Computed properties of FeMn3Te4 (C2/m)

FeMn3Te4 was built from CrMn3Te4 (C2/m; itself made from MnTe by substitution) by replacing Cr by Fe.

Structure relaxed by PBE in the program VASP. Also run on that structure: r2SCAN (our DFT code). Relaxed separately: the machine-learned potential MACE-MPA-0.

Computing times, on virtual CPUs of a shared Intel Xeon (Granite Rapids) server
Method | k-points | One run
PBE (VASP) | 9×9×6 | not given
r2SCAN (our DFT code) | 9×9×6 | 3.3 min on 6 CPUs
MACE-MPA-0 | n/a | under 1 s on 1 CPU
One run is the wall time to compute the 8-atom cell from scratch, at fixed geometry with those k-points, plus any analysis of its bands, orbitals and charges, which differs between methods.

Spin-orbit coupling is left out of the properties listed below, though the crystal holds Te. The formation energy's elemental references include antiferromagnetic fcc Mn. Bulk FeMn3Te4 was computed with one antiparallel order, which can lower its symmetry. At its relaxed geometry under PBE, the parallel order ends about 125 meV per magnetic atom higher, and no other order was tried.

data_FeMn3Te4
_symmetry_space_group_name_H-M 'C2/m'
_symmetry_Int_Tables_number 12
_cell_length_a 14.259
_cell_length_b 4.1
_cell_length_c 7.029
_cell_angle_alpha 90
_cell_angle_beta 119.07
_cell_angle_gamma 90
loop_
_atom_site_label
_atom_site_fract_x
_atom_site_fract_y
_atom_site_fract_z
Fe1 0 0 0
Mn1 0.2498 0 0.2436
Mn2 0 0.5 0.5
Te1 0.1247 0 0.4567
Te2 0.3797 0 0.0413

Band gap (eV): PBE gives 0.00, r2SCAN gives 0.22
Formation energy (eV/atom): PBE gives −0.065, MACE-MPA-0 gives −0.067
Spin moment per atom (μB): PBE gives 0.14, r2SCAN gives 0.13
Volume per atom (Å³): PBE gives 22.45, MACE-MPA-0 gives 22.47
Bulk modulus (GPa): MACE-MPA-0 gives 36

It has no band gap in PBE.

At 0 K, MACE-MPA-0 finds it unstable, with imaginary vibration in a supercell of 64 atoms (down to 34i cm⁻¹).